CaSrSc4O8 (P-31m)

This crystal was modelled from BaSrAl4O8 (P-31m) by replacing Al by Sc, then replacing Ba by Ca.

HSE06: hybrid DFT (VASP), gave the structure
r2SCAN: meta-GGA DFT (VASP), relaxed for itself
MACE-MPA-0: machine-learned potential, relaxed for itself

Computing times, on virtual CPUs of a shared Intel Xeon server
Method | k-points | One run
HSE06 (VASP) | 3×3×2 | 10 min on 16 CPUs
r2SCAN (VASP) | 5×5×3 | 4.5 min on 2 CPUs
SCAN+rVV10 (VASP) | 5×5×3 | 3.5 min on 4 CPUs
DSH (VASP) | 3×3×2 | 6.9 min on 16 CPUs
MACE-MPA-0 | n/a | under 1 s on 1 CPU
One run is the wall time to compute the 14-atom cell from scratch, at fixed geometry with those k-points, plus any analysis of its bands, orbitals and charges, which differs between methods. One run of DSH (VASP) leaves out the run for its permittivity. Semilocal runs correct the energies, forces and stresses of HSE06 (VASP) for a coarse k-mesh, and a single run's time leaves them out.

A machine-learned potential finds that this structure, once disturbed, distorts and gains at least 85 meV per atom. The HSE06 k-mesh is coarse, which can put its gap about 0.05 eV off.

Property | Method and value
Band gap (eV) | HSE06 gives 4.86, r2SCAN gives 4.01
Formation energy (eV/atom) | HSE06 gives −3.241, r2SCAN gives −3.352, MACE-MPA-0 gives −3.247
Volume per atom (Å³) | HSE06 gives 16.39, r2SCAN gives 16.38, MACE-MPA-0 gives 16.84
Harmonic-mean electron mass (m_e) | r2SCAN gives 0.471
Highest TO phonon at Γ (cm⁻¹) | MACE-MPA-0 gives 800

In HSE06 the gap is nearly direct; the conduction edge is mainly O s and Ca s. The hybrid DSH in the program VASP disagrees on the band gap, giving 6.15 eV.

At 0 K, PBEsol in the program VASP finds it unstable, with imaginary vibration at the zone centre (down to 153i cm⁻¹).

data_CaSrSc4O8
_symmetry_space_group_name_H-M 'P-31m'
_symmetry_Int_Tables_number 162
_cell_length_a 5.746
_cell_length_b 5.746
_cell_length_c 8.027
_cell_angle_alpha 90
_cell_angle_beta 90
_cell_angle_gamma 120
loop_
_atom_site_label
_atom_site_fract_x
_atom_site_fract_y
_atom_site_fract_z
O1 0.3333 0.6667 0
O2 0 0.3241 0.2912
Sc1 0.3333 0.6667 0.2376
Sr1 0 0 0.5
Ca1 0 0 0